Relaxed structures: Co4SiGe3

Films of Co4SiGe3 with (010) faces were cut to different thicknesses. Each has the bulk's composition, and bare surfaces. Indices refer to the conventional cell of the ordered crystal (Cm). The in-plane lattice was held at the bulk's, and all atoms relaxed.

The (010) surface of Co4SiGe3 (Cm), 3.6 Å film, relaxed in PBEsol:
16
Lattice="4.8522 0.0001 0 -1.8845 11.3551 0 0 0 14.8218" pbc="T T F"
Ge 1.271 0.104 5.678
Ge 0.234 4.118 6.11
Co 2.668 3.899 6.334
Si 1.634 10.175 6.382
Co 1.279 2.093 6.854
Ge 3.722 2.005 7.107
Co 1.464 5.871 7.067
Co -0.942 5.8 7.197
Co 0 0.123 7.625
Ge 2.78 7.683 7.715
Co 2.406 0.193 7.755
Co 0.337 7.771 7.968
Si 2.576 4.498 8.44
Co 1.726 9.577 8.487
Ge -0.709 9.796 8.712
Ge 0.329 5.781 9.144

The (010) surface of Co4SiGe3 (Cm), 5.5 Å film, relaxed in PBEsol:
24
Lattice="4.8522 0.0001 0 -1.8845 11.3551 0 0 0 16.6435" pbc="T T F"
Ge 2.863 7.796 6.175
Ge 0.957 0.482 6.423
Co 0.36 8.064 6.446
Co -0.784 5.775 6.516
Co 1.636 5.842 6.494
Si 1.385 10.179 6.531
Ge 0.405 3.785 6.714
Co 2.78 3.672 7.017
Ge 3.527 1.889 8.322
Co 1.086 2.075 8.322
Si 2.855 5.433 8.322
Ge 0.467 6.62 8.322
Co 1.784 8.883 8.322
Ge -0.765 9.16 8.322
Co 0.397 11.198 8.322
Co 2.744 11.169 8.322
Co 2.78 3.672 9.626
Ge 0.405 3.785 9.93
Co -0.784 5.775 10.128
Co 1.636 5.842 10.15
Si 1.385 10.179 10.113
Ge 0.957 0.482 10.22
Co 0.36 8.064 10.197
Ge 2.863 7.796 10.468

The (010) surface of Co4SiGe3 (Cm), 7.3 Å film, relaxed in PBEsol:
32
Lattice="4.8522 0.0001 0 -1.8845 11.3551 0 0 0 18.4653" pbc="T T F"
Ge 1.087 0.2 6.129
Ge 0.382 3.924 6.546
Ge 2.875 7.873 6.521
Si 1.779 10.061 6.649
Co -0.838 5.899 6.706
Co 1.54 5.998 6.652
Co 2.757 3.781 6.821
Co 0.371 8.249 6.914
Co 1.114 2.045 7.8
Ge 3.521 1.844 7.85
Co 0.407 11.037 8.103
Co 2.859 11.251 8.212
Si 2.666 5.277 8.39
Ge 0.374 6.587 8.588
Ge -0.776 9.154 8.812
Co 1.738 9.017 8.926
Co 2.68 3.34 9.539
Ge 0.166 3.477 9.653
Ge 1.317 0.909 9.878
Si 1.724 10.954 10.075
Co 3.801 5.573 10.253
Co 1.35 5.36 10.362
Ge 2.579 7.521 10.615
Co 0.172 7.722 10.666
Co 1.313 2.572 11.551
Co 1.815 9.459 11.644
Co 0.105 0.222 11.759
Co 2.482 0.32 11.813
Si 2.722 4.383 11.817
Ge 3.817 2.196 11.944
Ge -0.561 9.601 11.919
Ge 0.145 5.878 12.336

The (010) surface of Co4SiGe3 (Cm), 9.1 Å film, relaxed in PBEsol:
40
Lattice="4.8522 0.0001 0 -1.8845 11.3551 0 0 0 20.287" pbc="T T F"
Ge 1.484 1.085 6.404
Ge 2.793 7.683 6.421
Ge 0.242 3.669 6.5
Co 1.524 5.674 6.532
Co 2.643 3.435 6.619
Co -0.932 5.658 6.565
Co 0.414 8.011 6.61
Si 1.418 10.134 6.668
Co 2.933 11.35 8.107
Co 2.404 0.027 8.32
Ge 3.635 2.085 8.288
Si 2.675 4.906 8.298
Ge 0.315 6.444 8.301
Ge -0.698 9.289 8.3
Co 1.197 2.257 8.469
Co 1.74 9.164 8.678
Ge 1.111 0.642 10.144
Co 2.713 3.484 10.144
Ge 0.249 3.615 10.144
Co 1.496 5.623 10.144
Co 3.897 5.636 10.144
Ge 2.719 7.652 10.144
Co 0.232 7.861 10.144
Si 1.786 10.85 10.144
Co 1.74 9.164 11.609
Co 1.197 2.257 11.818
Co 2.404 0.027 11.967
Ge 3.635 2.085 11.999
Si 2.675 4.906 11.989
Ge 0.315 6.444 11.986
Ge -0.698 9.289 11.987
Co 2.933 11.35 12.18
Si 1.418 10.134 13.619
Co 2.643 3.435 13.668
Co -0.932 5.658 13.722
Co 0.414 8.011 13.677
Ge 0.242 3.669 13.787
Co 1.524 5.674 13.755
Ge 1.484 1.085 13.883
Ge 2.793 7.683 13.866
